Relaxed structures from a DFT study of Ti on Ga's site in Ga2O3 (C2/m); octahedral Ga site

They can include metastable forms, forms that only their symmetry keeps from distorting, and reference structures, such as a clean host or a free molecule. Many lattices were held, and may come from another functional.

A supercell with the defect (35 Ga, 54 O and 1 Ti atoms, charge +1), relaxed in r2SCAN:
90
Lattice="0 9.1397 0 7.5287 4.5699 -5.651 -10.8849 0 -5.6579" pbc="T T T"
O -3.657 6.101 -9.933
O -3.646 9.14 -9.931
O -3.657 12.179 -9.933
Ga -2.692 4.57 -9.633
Ga -2.653 7.618 -9.641
Ga -2.654 10.662 -9.641
O -5.921 4.571 -9.111
O 0.255 6.057 -9.085
O -5.927 7.62 -9.103
O 0.222 9.14 -9.107
O -5.926 10.661 -9.103
O 0.254 12.222 -9.084
O -2.175 4.57 -7.866
O -2.165 7.609 -7.867
O -2.165 10.67 -7.867
Ga -5.442 4.571 -7.341
Ga 0.699 6.098 -7.259
Ga -5.439 7.62 -7.336
Ga 0.68 9.14 -7.322
Ga -5.438 10.66 -7.335
Ga 0.7 12.182 -7.258
O -4.454 3.047 -7.03
O 1.692 4.57 -7.044
O -4.454 6.095 -7.03
O 1.684 7.621 -7.044
O -4.443 9.14 -7.024
O 1.685 10.659 -7.044
Ga -8.684 1.531 -6.721
Ga -2.542 3.049 -6.701
Ga -8.68 4.57 -6.719
Ga 3.608 4.569 -6.691
Ga -2.543 6.091 -6.701
Ga -8.685 7.609 -6.72
Ga 3.599 7.62 -6.697
Ga -2.527 9.14 -6.712
Ga 3.6 10.658 -6.697
O -6.777 1.5 -6.006
O -0.657 3.049 -5.997
O -6.781 4.57 -6.024
O 5.491 4.57 -6.008
O -0.656 6.09 -5.997
O -6.778 7.639 -6.005
O 5.487 7.618 -6.007
O -0.647 9.14 -6.007
O 5.487 10.662 -6.007
O -8.824 3.03 -5.291
O -2.716 4.57 -5.296
O -8.824 6.11 -5.291
O 3.425 6.094 -5.301
O -2.704 7.618 -5.304
O -8.836 9.14 -5.268
O 3.427 9.14 -5.299
O -2.705 10.661 -5.303
O 3.425 12.186 -5.302
Ga -6.943 3.075 -4.638
Ga -0.828 4.57 -4.584
Ga -6.943 6.065 -4.638
Ga 5.315 6.098 -4.609
Ga -0.813 7.62 -4.596
Ga 5.322 9.14 -4.608
Ga -0.813 10.66 -4.596
Ga 5.315 12.183 -4.609
Ti -6.947 9.139 -4.547
O -5.052 3.036 -4.276
O 1.093 4.569 -4.276
O -5.051 6.103 -4.276
O 1.099 7.615 -4.272
O -5.041 9.139 -4.28
O 1.098 10.663 -4.273
Ga -4.011 1.539 -3.984
Ga 2.094 3.048 -3.985
Ga -4.054 4.569 -3.987
Ga 2.095 6.091 -3.985
Ga -4.011 7.6 -3.984
Ga 2.096 9.139 -3.984
O -1.181 3.043 -3.437
O -1.181 6.098 -3.438
O -1.18 9.14 -3.441
O -3.582 1.52 -2.208
O 2.574 3.047 -2.207
O -3.582 4.569 -2.213
O 2.574 6.092 -2.206
O -3.581 7.618 -2.208
O 2.56 9.139 -2.196
Ga -0.703 3.047 -1.662
Ga -0.703 6.093 -1.662
Ga -0.702 9.14 -1.665
O 0.297 1.524 -1.37
O 0.3 4.57 -1.371
O 0.297 7.617 -1.37

A supercell with the defect (63 Ga, 96 O and 1 Ti atoms, charge +1), relaxed in r2SCAN:
160
Lattice="0 -12.1863 0 10.8849 0 5.6579 -2.7817 -6.0931 11.3065" pbc="T T T"
O -0.3 -10.656 1.372
O -0.289 -7.617 1.374
O -0.29 -4.57 1.374
O -0.3 -1.53 1.372
Ga 0.662 -12.186 1.678
Ga 0.701 -9.137 1.671
Ga 0.704 -6.093 1.669
Ga 0.701 -3.048 1.671
O 3.615 -10.698 2.223
O 3.573 -7.622 2.208
O 3.573 -4.565 2.208
O 3.615 -1.488 2.223
O 1.185 -12.186 3.441
O 1.189 -9.148 3.444
O 1.181 -6.093 3.445
O 1.189 -3.038 3.444
Ga 4.057 -10.656 4.048
Ga 4.039 -7.612 3.989
Ga 4.039 -4.575 3.989
Ga 4.058 -1.531 4.049
O 5.049 -12.186 4.263
O 5.043 -9.134 4.265
O 5.04 -6.093 4.272
O 5.044 -3.053 4.265
Ga 0.808 -13.708 4.609
Ga 6.964 -12.186 4.622
Ga 0.808 -10.664 4.609
Ga 6.959 -9.133 4.613
Ga 0.819 -7.618 4.605
Ga 6.955 -6.093 4.608
Ga 0.819 -4.568 4.605
Ga 6.959 -3.052 4.613
O 2.701 -13.706 5.307
O 8.846 -12.186 5.301
O 2.701 -10.666 5.307
O 8.844 -9.14 5.299
O 2.708 -7.619 5.3
O 8.846 -6.093 5.3
O 2.708 -4.567 5.3
O 8.844 -3.046 5.299
O 0.646 -12.186 6.008
O 6.78 -10.663 6.01
O 0.65 -9.142 6.009
O 6.785 -7.616 6.009
O 0.652 -6.093 6.011
O 6.785 -4.57 6.009
O 0.65 -3.044 6.009
O 6.78 -1.524 6.01
Ga 2.53 -12.187 6.716
Ga 8.671 -10.659 6.706
Ga 2.535 -9.136 6.708
Ga 8.679 -7.615 6.705
Ga 2.54 -6.094 6.698
Ga 8.679 -4.572 6.705
Ga 2.535 -3.051 6.708
Ga 8.671 -1.528 6.706
O -1.687 -13.712 7.033
O 4.449 -12.186 7.024
O -1.687 -10.661 7.033
O 4.449 -9.141 7.029
O -1.678 -7.615 7.041
O 4.449 -6.093 7.037
O -1.678 -4.572 7.041
O 4.449 -3.045 7.029
Ga -0.686 -15.231 7.319
Ga 5.447 -13.709 7.329
Ga -0.695 -12.187 7.316
Ga 5.447 -10.664 7.329
Ga -0.686 -9.142 7.319
Ga 5.449 -7.617 7.32
Ga -0.678 -6.093 7.326
Ga 5.449 -4.569 7.32
O 2.179 -13.713 7.865
O 8.322 -12.187 7.862
O 2.179 -10.661 7.865
O 8.319 -9.137 7.864
O 2.176 -7.613 7.866
O 8.326 -6.094 7.865
O 2.176 -4.574 7.866
O 8.319 -3.05 7.864
O -0.211 -15.231 9.101
O 5.918 -13.708 9.104
O -0.214 -12.186 9.093
O 5.918 -10.664 9.104
O -0.212 -9.141 9.101
O 5.916 -7.619 9.099
O -0.222 -6.093 9.116
O 5.916 -4.567 9.099
Ga 2.662 -13.709 9.637
Ga 8.782 -12.186 9.643
Ga 2.661 -10.664 9.637
Ga 8.791 -9.139 9.641
Ga 2.666 -7.615 9.634
Ga 8.802 -6.093 9.641
Ga 2.666 -4.572 9.634
Ga 8.791 -3.047 9.641
O 3.649 -15.234 9.941
O 9.787 -13.707 9.927
O 3.652 -12.186 9.931
O 9.787 -10.665 9.927
O 3.649 -9.139 9.941
O 9.795 -7.62 9.931
O 9.795 -4.566 9.931
O 3.654 -6.093 9.951
Ga -0.584 -16.746 10.247
Ga -0.576 -13.703 10.249
Ga -0.577 -10.669 10.249
Ga -0.584 -7.626 10.247
Ga 5.569 -15.231 10.26
Ga 5.564 -12.186 10.268
Ga 5.569 -9.141 10.26
Ga 5.576 -6.093 10.252
O 1.318 -13.71 10.946
O 1.318 -10.662 10.947
O 1.326 -16.778 10.961
O 7.456 -15.235 10.955
O 7.451 -12.186 10.958
O 7.456 -9.138 10.955
O 1.325 -7.594 10.961
O 7.462 -6.093 10.951
O -0.723 -15.255 11.676
O 5.392 -13.713 11.669
O -0.738 -12.186 11.661
O 5.392 -10.659 11.669
O -0.723 -9.117 11.676
O 5.401 -7.612 11.662
O -0.733 -6.093 11.699
O 5.401 -4.574 11.662
Ga 1.162 -15.195 12.325
Ga 1.161 -9.177 12.326
Ga 7.285 -13.711 12.362
Ga 1.144 -12.187 12.357
Ga 7.285 -10.662 12.362
Ga 7.3 -7.616 12.354
Ti 1.158 -6.094 12.417
Ga 7.3 -4.571 12.354
O 3.055 -15.243 12.692
O 3.054 -12.186 12.683
O 3.055 -9.13 12.692
O 3.065 -6.093 12.689
Ga 4.096 -16.739 12.981
Ga 4.055 -13.707 12.977
Ga 4.055 -10.665 12.977
Ga 4.096 -7.634 12.98
O 6.927 -15.239 13.518
O 6.932 -12.187 13.522
O 6.927 -9.134 13.518
O 6.929 -6.094 13.516
O 4.522 -16.759 14.758
O 4.525 -13.71 14.752
O 4.525 -10.662 14.752
O 4.522 -7.613 14.758
Ga 7.399 -15.233 15.295
Ga 7.403 -12.186 15.299
Ga 7.398 -9.14 15.295
Ga 7.398 -6.093 15.293
O 8.397 -16.757 15.593
O 8.401 -13.713 15.59
O 8.401 -10.66 15.59
O 8.397 -7.615 15.593

A supercell with the defect (35 Ga, 54 O and 1 Ti atoms, charge +1), relaxed in HSE06:
90
Lattice="0 9.1259 0 7.529 4.563 -5.6313 -10.8985 0 -5.6559" pbc="T T T"
O -3.665 6.091 -9.919
O -3.654 9.126 -9.918
O -3.664 12.161 -9.92
Ga -2.709 4.563 -9.616
Ga -2.671 7.606 -9.626
Ga -2.671 10.646 -9.626
O -5.911 4.563 -9.092
O 0.263 6.038 -9.063
O -5.918 7.608 -9.084
O 0.232 9.126 -9.083
O -5.918 10.644 -9.084
O 0.262 12.214 -9.062
O -2.206 4.563 -7.853
O -2.194 7.598 -7.855
O -2.195 10.654 -7.855
Ga -5.443 4.563 -7.327
Ga -5.441 7.609 -7.32
Ga 0.682 9.126 -7.301
Ga -5.44 10.644 -7.32
Ga 0.701 6.088 -7.238
Ga 0.702 12.165 -7.237
O -4.466 3.041 -7.014
O 1.685 4.563 -7.017
O -4.466 6.086 -7.014
O 1.676 7.609 -7.023
O -4.454 9.126 -7.01
O 1.677 10.644 -7.023
Ga -8.698 1.53 -6.719
Ga -2.551 3.043 -6.69
Ga -8.693 4.563 -6.718
Ga 3.606 4.563 -6.677
Ga -2.551 6.083 -6.69
Ga -8.699 7.596 -6.719
Ga 3.596 7.609 -6.682
Ga -2.535 9.126 -6.702
Ga 3.596 10.643 -6.683
O -6.789 1.496 -6.006
O -0.664 3.044 -5.995
O -6.794 4.563 -6.028
O 5.488 4.563 -6
O -0.663 6.081 -5.994
O -6.789 7.629 -6.005
O 5.485 7.607 -5.998
O -0.655 9.126 -6.004
O 5.485 10.646 -5.998
O -8.832 3.024 -5.279
O -2.721 4.563 -5.276
O -8.832 6.101 -5.279
O 3.426 6.084 -5.278
O -2.711 7.606 -5.283
O -8.841 9.126 -5.251
O 3.427 9.126 -5.275
O -2.711 10.645 -5.283
O 3.427 12.167 -5.278
Ga -6.952 3.072 -4.635
Ga -0.831 4.563 -4.57
Ga -6.952 6.054 -4.635
Ga 5.318 6.088 -4.591
Ga -0.817 7.608 -4.583
Ga 5.323 9.126 -4.59
Ga -0.817 10.644 -4.583
Ga 5.318 12.164 -4.591
Ti -6.96 9.125 -4.543
O -5.06 3.033 -4.276
O 1.093 4.562 -4.269
O -5.06 6.093 -4.276
O 1.098 7.604 -4.267
O -5.054 9.126 -4.281
O 1.098 10.647 -4.267
Ga -4.031 1.536 -3.984
Ga 2.085 3.043 -3.98
Ga -4.069 4.563 -3.986
Ga 2.085 6.082 -3.98
Ga -4.03 7.59 -3.985
Ga 2.087 9.125 -3.978
O -1.163 3.038 -3.426
O -1.163 6.088 -3.426
O -1.16 9.126 -3.43
O -3.607 1.519 -2.213
O 2.555 3.043 -2.204
O -3.607 4.563 -2.216
O 2.555 6.083 -2.204
O -3.607 7.607 -2.213
O 2.539 9.126 -2.192
Ga -0.696 3.042 -1.654
Ga -0.696 6.084 -1.654
Ga -0.694 9.126 -1.658
O 0.296 1.521 -1.362
O 0.299 4.563 -1.363
O 0.295 7.605 -1.362

A supercell with the defect (35 Ga, 54 O and 1 Ti atoms, charge +1), relaxed in PBEsol:
90
Lattice="0 9.148 0 7.5225 4.574 -5.6366 -10.8866 0 -5.6577" pbc="T T T"
O -3.662 6.106 -9.92
O -3.651 9.148 -9.918
O -3.662 12.189 -9.92
Ga -2.701 4.574 -9.622
Ga -2.663 7.624 -9.627
Ga -2.663 10.671 -9.627
O -5.933 4.575 -9.101
O 0.247 6.059 -9.069
O -5.939 7.628 -9.092
O 0.208 9.149 -9.094
O -5.938 10.67 -9.092
O 0.245 12.237 -9.068
O -2.174 4.574 -7.858
O -2.161 7.615 -7.858
O -2.161 10.68 -7.857
Ga -5.44 4.575 -7.337
Ga -5.441 7.628 -7.327
Ga 0.677 9.148 -7.313
Ga -5.441 10.669 -7.327
Ga 0.698 6.104 -7.243
Ga 0.699 12.192 -7.242
O -4.459 3.049 -7.024
O 1.687 4.574 -7.033
O -4.459 6.101 -7.024
O 1.679 7.629 -7.035
O -4.447 9.148 -7.018
O 1.679 10.668 -7.035
Ga -8.685 1.53 -6.72
Ga -2.547 3.051 -6.697
Ga -8.681 4.573 -6.721
Ga 3.604 4.573 -6.682
Ga -2.547 6.096 -6.697
Ga -8.685 7.617 -6.719
Ga 3.595 7.627 -6.689
Ga -2.53 9.148 -6.708
Ga 3.596 10.668 -6.689
O -6.779 1.498 -6
O -0.661 3.052 -5.987
O -6.783 4.574 -6.023
O 5.486 4.574 -5.995
O -0.66 6.094 -5.987
O -6.779 7.65 -5.999
O 5.483 7.625 -5.994
O -0.65 9.148 -5.999
O 5.483 10.671 -5.993
O -8.825 3.031 -5.29
O -2.721 4.574 -5.29
O -8.826 6.117 -5.29
O 3.42 6.1 -5.292
O -2.709 7.625 -5.298
O -8.837 9.148 -5.267
O 3.422 9.148 -5.289
O -2.709 10.67 -5.298
O 3.42 12.197 -5.292
Ga -6.945 3.077 -4.637
Ga -0.833 4.574 -4.572
Ga -6.944 6.071 -4.637
Ga 5.31 6.104 -4.594
Ga -0.817 7.627 -4.585
Ga 5.317 9.149 -4.593
Ga -0.817 10.67 -4.585
Ga 5.31 12.194 -4.594
Ti -6.951 9.147 -4.533
O -5.054 3.038 -4.273
O 1.09 4.573 -4.268
O -5.054 6.109 -4.273
O 1.096 7.622 -4.266
O -5.046 9.147 -4.278
O 1.095 10.672 -4.266
Ga -4.018 1.539 -3.982
Ga 2.087 3.05 -3.977
Ga -4.061 4.573 -3.984
Ga 2.088 6.096 -3.977
Ga -4.017 7.608 -3.983
Ga 2.089 9.147 -3.976
O -1.19 3.046 -3.431
O -1.19 6.104 -3.431
O -1.189 9.149 -3.436
O -3.577 1.521 -2.21
O 2.579 3.049 -2.202
O -3.576 4.573 -2.215
O 2.579 6.098 -2.202
O -3.577 7.625 -2.21
O 2.565 9.147 -2.192
Ga -0.698 3.05 -1.659
Ga -0.698 6.099 -1.659
Ga -0.698 9.149 -1.664
O 0.297 1.525 -1.369
O 0.3 4.575 -1.369
O 0.297 7.624 -1.369
